Trigonal Ta2Nb2Cr3 from first principles

Ta2Nb2Cr3 was modelled from Ta4Cr3 (P6/mmm) by replacing 50% of the Ta by Nb in an ordered pattern.

Method
Our DFT code relaxed the cell in r2SCAN, with our DFT code's soft PAW datasets, plane waves to 500 eV, Gaussian smearing of 0.1 eV. A copy was also relaxed with the hybrid HSE06 (our DFT code), PBEsol (our DFT code) and the machine-learned potential PET-OMat-S.

Computing times, on virtual CPUs of a shared AMD EPYC server
Method | k-points | One run
r2SCAN (our DFT code) | 8×8×7 | 60 s on 1 CPU
r2SCAN (VASP) | 8×8×7 | not given
PBEsol (our DFT code) | 8×8×7 | 32 s on 1 CPU
MS-B86bl (VASP) | 8×8×7 | not given
SCAN (VASP) | 8×8×7 | not given
HSE06 (our DFT code) | 7×7×6 | 89 s on 4 CPUs
HISS (our DFT code) | 7×7×6 | 80 s on 4 CPUs
PET-OMat-S | n/a | under 1 s on 1 CPU
One run is the wall time to compute the 7-atom cell from scratch, at fixed geometry with those k-points, plus any analysis of its bands, orbitals and charges, which differs between methods.

The properties listed below are for a state with no moment on Cr. HSE06 tends to make a metal's bands too wide and its moments too large, so a GGA is often nearer to measurement. The density of states is a broadened average over interpolated bands, and can be 20% or more from the value at the Fermi level itself.

Structure
The crystal is trigonal (P3m1). Its primitive cell in POSCAR format:
Ta2Nb2Cr3
1.0
4.878 0 0
-2.439 4.2245 0
0 0 5.2248
Cr Ta Nb
3 2 2
Direct
0.4998 0.9996 0.5008
0.4998 0.5002 0.5008
0.0004 0.5002 0.5008
0.3333 0.6667 0.9983
0 0 0.7528
0.6667 0.3333 0.9986
0 0 0.2478

Stability
At 0 K, PET-OMat-S finds no imaginary vibration in a supercell of 56 atoms. In r2SCAN it is unstable against its elements.

Properties
Formation energy (eV/atom): r2SCAN gives 0.117, HSE06 gives 0.456, PBEsol gives 0.004, PET-OMat-S gives −0.006
Volume per atom (Å³): r2SCAN gives 15.38, HSE06 gives 15.22, PBEsol gives 15.07, PET-OMat-S gives 15.58
Bulk modulus (GPa): PET-OMat-S gives 215
Density of states within 0.4 eV of E_F (states/eV per atom): r2SCAN gives 0.84, HSE06 gives 0.58, PBEsol gives 0.93

It has no band gap in r2SCAN. It has none in HSE06 or HISS either.